Relaxed structures: Ge6SSe4Te

One point defect at a time was put into Ge6SSe4Te: S-on-Se antisite (site 1 of 4); S-on-Se antisite (site 2 of 4); S-on-Se antisite (site 4 of 4). The perfect cell has 36 atoms. Its lattice was held, and the atoms relaxed.

Ge6SSe4Te (P3m1), relaxed in HSE06 (VASP):
{"group": "P3m1", "cell": {"a": 3.942, "c": 20.854}, "sites": [["Ge", "1a", 0, 0, 0.0135], ["Ge", "1a", 0, 0, 0.4996], ["Ge", "1b", "1/3", "2/3", 0.3328], ["Ge", "1b", "1/3", "2/3", 0.8476], ["Ge", "1c", "2/3", "1/3", 0.1791], ["Ge", "1c", "2/3", "1/3", 0.683], ["S", "1a", 0, 0, 0.2359], ["Se", "1a", 0, 0, 0.7466], ["Se", "1b", "1/3", "2/3", 0.0778], ["Se", "1c", "2/3", "1/3", 0.3974], ["Se", "1c", "2/3", "1/3", 0.9118], ["Te", "1b", "1/3", "2/3", 0.5749]]}

A neutral S-on-Se antisite (site 1 of 4) in Ge6SSe4Te (P3m1), 36-atom cell, relaxed in HSE06 (VASP):
{"group": "P31m", "cell": {"a": 6.827, "c": 20.854}, "sites": [["Ge", "1a", 0, 0, 0.3163], ["Ge", "1a", 0, 0, 0.8208], ["Ge", "2b", "1/3", "2/3", 0.316], ["Ge", "2b", "1/3", "2/3", 0.8215], ["Ge", "3c", 0, 0.3334, 0.5001], ["Ge", "3c", 0, 0.3365, 0.9877], ["Ge", "3c", 0, 0.6666, 0.6671], ["Ge", "3c", 0, 0.6773, 0.151], ["S", "1a", 0, 0, 0.0931], ["S", "3c", 0, 0.3319, 0.7645], ["Se", "1a", 0, 0, 0.6026], ["Se", "2b", "1/3", "2/3", 0.0876], ["Se", "2b", "1/3", "2/3", 0.6025], ["Se", "3c", 0, 0.3335, 0.2524], ["Se", "3c", 0, 0.6633, 0.9232], ["Te", "3c", 0, 0.6666, 0.4247]]}

A neutral S-on-Se antisite (site 1 of 4) in Ge6SSe4Te (P3m1), 36-atom cell, relaxed in PBEsol (GPAW):
{"group": "P31m", "cell": {"a": 6.808, "c": 19.792}, "sites": [["Ge", "1a", 0, 0, 0.1765], ["Ge", "1a", 0, 0, 0.6811], ["Ge", "2b", "1/3", "2/3", 0.1756], ["Ge", "2b", "1/3", "2/3", 0.6814], ["Ge", "3c", 0, 0.3212, 0.8468], ["Ge", "3c", 0, 0.3334, 0.3282], ["Ge", "3c", 0, 0.6654, 0.0093], ["Ge", "3c", 0, 0.6667, 0.4947], ["S", "1a", 0, 0, 0.9129], ["S", "3c", 0, 0.6677, 0.2392], ["Se", "1a", 0, 0, 0.3995], ["Se", "2b", "1/3", "2/3", 0.3996], ["Se", "2b", "1/3", "2/3", 0.9161], ["Se", "3c", 0, 0.3361, 0.0806], ["Se", "3c", 0, 0.666, 0.752], ["Te", "3c", 0, 0.3335, 0.5775]]}

A neutral S-on-Se antisite (site 1 of 4) in Ge6SSe4Te (P3m1), 36-atom cell, relaxed in r2SCAN (VASP):
{"group": "P31m", "cell": {"a": 6.823, "c": 21.35}, "sites": [["Ge", "1a", 0, 0, 0.3152], ["Ge", "1a", 0, 0, 0.8203], ["Ge", "2b", "1/3", "2/3", 0.315], ["Ge", "2b", "1/3", "2/3", 0.8209], ["Ge", "3c", 0, 0.3334, 0.4985], ["Ge", "3c", 0, 0.3363, 0.9865], ["Ge", "3c", 0, 0.6666, 0.6663], ["Ge", "3c", 0, 0.6771, 0.1499], ["S", "1a", 0, 0, 0.0941], ["S", "3c", 0, 0.3322, 0.7659], ["Se", "1a", 0, 0, 0.604], ["Se", "2b", "1/3", "2/3", 0.0885], ["Se", "2b", "1/3", "2/3", 0.6039], ["Se", "3c", 0, 0.3334, 0.2534], ["Se", "3c", 0, 0.6637, 0.9241], ["Te", "3c", 0, 0.6666, 0.4254]]}

A neutral S-on-Se antisite (site 2 of 4) in Ge6SSe4Te (P3m1), 36-atom cell, relaxed in HSE06 (VASP):
{"group": "P31m", "cell": {"a": 6.827, "c": 20.854}, "sites": [["Ge", "1a", 0, 0, 0.4992], ["Ge", "1a", 0, 0, 0.9863], ["Ge", "2b", "1/3", "2/3", 0.4996], ["Ge", "2b", "1/3", "2/3", 0.9873], ["Ge", "3c", 0, 0.3336, 0.6667], ["Ge", "3c", 0, 0.3364, 0.1536], ["Ge", "3c", 0, 0.6667, 0.8209], ["Ge", "3c", 0, 0.6773, 0.3157], ["S", "1a", 0, 0, 0.2583], ["S", "1a", 0, 0, 0.7641], ["S", "2b", "1/3", "2/3", 0.764], ["Se", "2b", "1/3", "2/3", 0.2529], ["Se", "3c", 0, 0.3327, 0.9226], ["Se", "3c", 0, 0.6634, 0.0892], ["Se", "3c", 0, 0.6665, 0.6021], ["Te", "3c", 0, 0.3341, 0.4241]]}

A neutral S-on-Se antisite (site 2 of 4) in Ge6SSe4Te (P3m1), 36-atom cell, relaxed in PBEsol (GPAW):
{"group": "P31m", "cell": {"a": 6.808, "c": 19.792}, "sites": [["Ge", "1a", 0, 0, 0.0107], ["Ge", "1a", 0, 0, 0.4962], ["Ge", "2b", "1/3", "2/3", 0.0097], ["Ge", "2b", "1/3", "2/3", 0.495], ["Ge", "3c", 0, 0.3212, 0.6821], ["Ge", "3c", 0, 0.3332, 0.1765], ["Ge", "3c", 0, 0.6658, 0.8434], ["Ge", "3c", 0, 0.6664, 0.3288], ["S", "1a", 0, 0, 0.2397], ["S", "1a", 0, 0, 0.7481], ["S", "2b", "1/3", "2/3", 0.2398], ["Se", "2b", "1/3", "2/3", 0.7508], ["Se", "3c", 0, 0.3336, 0.4001], ["Se", "3c", 0, 0.3359, 0.9145], ["Se", "3c", 0, 0.667, 0.0813], ["Te", "3c", 0, 0.6647, 0.5782]]}

A neutral S-on-Se antisite (site 2 of 4) in Ge6SSe4Te (P3m1), 36-atom cell, relaxed in r2SCAN (VASP):
{"group": "P31m", "cell": {"a": 6.823, "c": 21.35}, "sites": [["Ge", "1a", 0, 0, 0.4977], ["Ge", "1a", 0, 0, 0.9854], ["Ge", "2b", "1/3", "2/3", 0.4978], ["Ge", "2b", "1/3", "2/3", 0.9861], ["Ge", "3c", 0, 0.3334, 0.6658], ["Ge", "3c", 0, 0.3364, 0.1525], ["Ge", "3c", 0, 0.6667, 0.8202], ["Ge", "3c", 0, 0.677, 0.3148], ["S", "1a", 0, 0, 0.2596], ["S", "1a", 0, 0, 0.7655], ["S", "2b", "1/3", "2/3", 0.7654], ["Se", "2b", "1/3", "2/3", 0.2539], ["Se", "3c", 0, 0.3328, 0.9236], ["Se", "3c", 0, 0.6638, 0.0902], ["Se", "3c", 0, 0.6665, 0.6034], ["Te", "3c", 0, 0.3338, 0.4246]]}

A neutral S-on-Se antisite (site 4 of 4) in Ge6SSe4Te (P3m1), 36-atom cell, relaxed in HSE06 (VASP):
{"group": "P31m", "cell": {"a": 6.827, "c": 20.854}, "sites": [["Ge", "1a", 0, 0, 0.1519], ["Ge", "1a", 0, 0, 0.6662], ["Ge", "2b", "1/3", "2/3", 0.1515], ["Ge", "2b", "1/3", "2/3", 0.6681], ["Ge", "3c", 0, 0.3336, 0.3167], ["Ge", "3c", 0, 0.3412, 0.8219], ["Ge", "3c", 0, 0.6666, 0.5004], ["Ge", "3c", 0, 0.6782, 0.9854], ["S", "1a", 0, 0, 0.9283], ["S", "3c", 0, 0.6564, 0.7646], ["Se", "2b", "1/3", "2/3", 0.9214], ["Se", "3c", 0, 0.3314, 0.6028], ["Se", "3c", 0, 0.3332, 0.0874], ["Se", "3c", 0, 0.6665, 0.253], ["Te", "1a", 0, 0, 0.4252], ["Te", "2b", "1/3", "2/3", 0.4249]]}

A neutral S-on-Se antisite (site 4 of 4) in Ge6SSe4Te (P3m1), 36-atom cell, relaxed in PBEsol (GPAW):
{"group": "P31m", "cell": {"a": 6.808, "c": 19.792}, "sites": [["Ge", "1a", 0, 0, 0.3288], ["Ge", "1a", 0, 0, 0.8457], ["Ge", "2b", "1/3", "2/3", 0.3271], ["Ge", "2b", "1/3", "2/3", 0.8461], ["Ge", "3c", 0, 0.3202, 0.0125], ["Ge", "3c", 0, 0.3333, 0.4941], ["Ge", "3c", 0, 0.663, 0.1752], ["Ge", "3c", 0, 0.6666, 0.6806], ["S", "1a", 0, 0, 0.0785], ["S", "3c", 0, 0.3397, 0.2387], ["Se", "2b", "1/3", "2/3", 0.0821], ["Se", "3c", 0, 0.3336, 0.7514], ["Se", "3c", 0, 0.6662, 0.9171], ["Se", "3c", 0, 0.668, 0.3991], ["Te", "1a", 0, 0, 0.5769], ["Te", "2b", "1/3", "2/3", 0.577]]}

A neutral S-on-Se antisite (site 4 of 4) in Ge6SSe4Te (P3m1), 36-atom cell, relaxed in r2SCAN (VASP):
{"group": "P31m", "cell": {"a": 6.823, "c": 21.35}, "sites": [["Ge", "1a", 0, 0, 0.1507], ["Ge", "1a", 0, 0, 0.6658], ["Ge", "2b", "1/3", "2/3", 0.1502], ["Ge", "2b", "1/3", "2/3", 0.6671], ["Ge", "3c", 0, 0.3336, 0.3156], ["Ge", "3c", 0, 0.3401, 0.8214], ["Ge", "3c", 0, 0.6666, 0.499], ["Ge", "3c", 0, 0.6778, 0.9843], ["S", "1a", 0, 0, 0.9289], ["S", "3c", 0, 0.658, 0.7662], ["Se", "2b", "1/3", "2/3", 0.9223], ["Se", "3c", 0, 0.3318, 0.6042], ["Se", "3c", 0, 0.3331, 0.0882], ["Se", "3c", 0, 0.6665, 0.2539], ["Te", "1a", 0, 0, 0.4259], ["Te", "2b", "1/3", "2/3", 0.4257]]}
